Relaxed structures: PbSnSSe

In PbSnSSe, every Pb atom was replaced by Ge or Cd. Each began in the structure of PbSnSSe, and the atoms and the lattice relaxed within its symmetry.

CdSnSSe (R3m), held on the lattice of PbSnSSe, relaxed in PBEsol:
{"group": "R3m", "cell": {"a": 4.188, "c": 20.516}, "sites": [["Cd", "3a", 0, 0, 0.9836], ["S", "3a", 0, 0, 0.2676], ["Se", "3a", 0, 0, 0.7528], ["Sn", "3a", 0, 0, 0.4961]]}
